Relaxed structures: TiMoN2

One point defect at a time was put into TiMoN2: N vacancy (next to 4 Mo and 2 Ti); Ti vacancy; Mo-on-Ti antisite. The perfect cell has 32 atoms. Its lattice was held, and the atoms relaxed.

A neutral N vacancy (next to 4 Mo and 2 Ti) in TiMoN2 (Pmm2), 32-atom cell, relaxed in r2SCAN (VASP):
{"group": "Fmm2", "cell": {"a": 11.084, "b": 11.462, "c": 9.891}, "sites": [["Mo", "16e", 0.1241, 0.1267, 0.7487], ["Mo", "16e", 0.1252, 0.1246, 0.2487], ["N", "4a", 0, 0, 0.3347], ["N", "8b", 0.25, 0.25, 0.3355], ["N", "8c", 0, 0.1236, 0.0803], ["N", "8c", 0, 0.1254, 0.583], ["N", "8c", 0, 0.2496, 0.8349], ["N", "8d", 0.2476, 0, 0.8347], ["N", "16e", 0.2496, 0.1243, 0.0829], ["Ti", "8d", 0.1245, 0, 0.5012], ["Ti", "8d", 0.1283, 0, 0.0022], ["Ti", "16e", 0.1246, 0.2497, 0.9998]]}

A neutral N vacancy (next to 4 Mo and 2 Ti) in TiMoN2 (Pmm2), 32-atom cell, relaxed in PBEsol (VASP):
{"group": "Fmm2", "cell": {"a": 11.007, "b": 11.379, "c": 9.82}, "sites": [["Mo", "16e", 0.1242, 0.1267, 0.7486], ["Mo", "16e", 0.1252, 0.1246, 0.2483], ["N", "4a", 0, 0, 0.3346], ["N", "8b", 0.25, 0.25, 0.3352], ["N", "8c", 0, 0.1239, 0.0809], ["N", "8c", 0, 0.1251, 0.5835], ["N", "8c", 0, 0.2496, 0.8349], ["N", "8d", 0.2475, 0, 0.8343], ["N", "16e", 0.2496, 0.1242, 0.083], ["Ti", "8d", 0.1247, 0, 0.5011], ["Ti", "8d", 0.1277, 0, 0.0016], ["Ti", "16e", 0.1246, 0.2499, 0.0002]]}

A neutral Ti vacancy in TiMoN2 (Pmm2), 32-atom cell, relaxed in r2SCAN (VASP):
{"group": "Fmm2", "cell": {"a": 11.084, "b": 11.462, "c": 9.891}, "sites": [["Mo", "8c", 0, 0.1222, 0.6221], ["Mo", "8c", 0, 0.1244, 0.1208], ["Mo", "16e", 0.2498, 0.1253, 0.6226], ["N", "8d", 0.1252, 0, 0.2104], ["N", "8d", 0.1277, 0, 0.7], ["N", "16e", 0.1231, 0.2486, 0.7104], ["N", "16e", 0.1242, 0.125, 0.4569], ["N", "16e", 0.1296, 0.1318, 0.9641], ["Ti", "4a", 0, 0, 0.3742], ["Ti", "8b", 0.25, 0.25, 0.3766], ["Ti", "8c", 0, 0.2467, 0.8785], ["Ti", "8d", 0.2353, 0, 0.8754]]}

A neutral Ti vacancy in TiMoN2 (Pmm2), 32-atom cell, relaxed in PBEsol (VASP):
{"group": "Fmm2", "cell": {"a": 11.007, "b": 11.379, "c": 9.82}, "sites": [["Mo", "8c", 0, 0.1223, 0.6222], ["Mo", "8c", 0, 0.1244, 0.1206], ["Mo", "16e", 0.2498, 0.1254, 0.6225], ["N", "8d", 0.1253, 0, 0.2104], ["N", "8d", 0.1276, 0, 0.7001], ["N", "16e", 0.1234, 0.2489, 0.7101], ["N", "16e", 0.1246, 0.1248, 0.4569], ["N", "16e", 0.1293, 0.1319, 0.9645], ["Ti", "4a", 0, 0, 0.3745], ["Ti", "8b", 0.25, 0.25, 0.3768], ["Ti", "8c", 0, 0.2466, 0.8781], ["Ti", "8d", 0.2364, 0, 0.8755]]}

A neutral Mo-on-Ti antisite in TiMoN2 (Pmm2), 32-atom cell, relaxed in r2SCAN (VASP):
{"group": "Fmm2", "cell": {"a": 11.084, "b": 11.462, "c": 9.891}, "sites": [["Mo", "4a", 0, 0, 0.8753], ["Mo", "8c", 0, 0.1251, 0.6237], ["Mo", "8c", 0, 0.1252, 0.1239], ["Mo", "16e", 0.25, 0.125, 0.6242], ["N", "8d", 0.1247, 0, 0.7089], ["N", "8d", 0.1251, 0, 0.2104], ["N", "16e", 0.1245, 0.125, 0.9571], ["N", "16e", 0.1247, 0.1255, 0.4579], ["N", "16e", 0.1247, 0.2494, 0.2098], ["Ti", "4a", 0, 0, 0.376], ["Ti", "8b", 0.25, 0.25, 0.3746], ["Ti", "8c", 0, 0.2489, 0.8756], ["Ti", "8d", 0.2483, 0, 0.3758]]}

A neutral Mo-on-Ti antisite in TiMoN2 (Pmm2), 32-atom cell, relaxed in PBEsol (VASP):
{"group": "Fmm2", "cell": {"a": 11.007, "b": 11.379, "c": 9.82}, "sites": [["Mo", "4a", 0, 0, 0.8753], ["Mo", "8c", 0, 0.125, 0.1238], ["Mo", "8c", 0, 0.1252, 0.6236], ["Mo", "16e", 0.25, 0.125, 0.624], ["N", "8d", 0.1249, 0, 0.7089], ["N", "8d", 0.1251, 0, 0.2104], ["N", "16e", 0.1246, 0.125, 0.9572], ["N", "16e", 0.1248, 0.1255, 0.458], ["N", "16e", 0.1248, 0.2494, 0.2097], ["Ti", "4a", 0, 0, 0.3763], ["Ti", "8b", 0.25, 0.25, 0.3748], ["Ti", "8c", 0, 0.2489, 0.8756], ["Ti", "8d", 0.2483, 0, 0.3759]]}
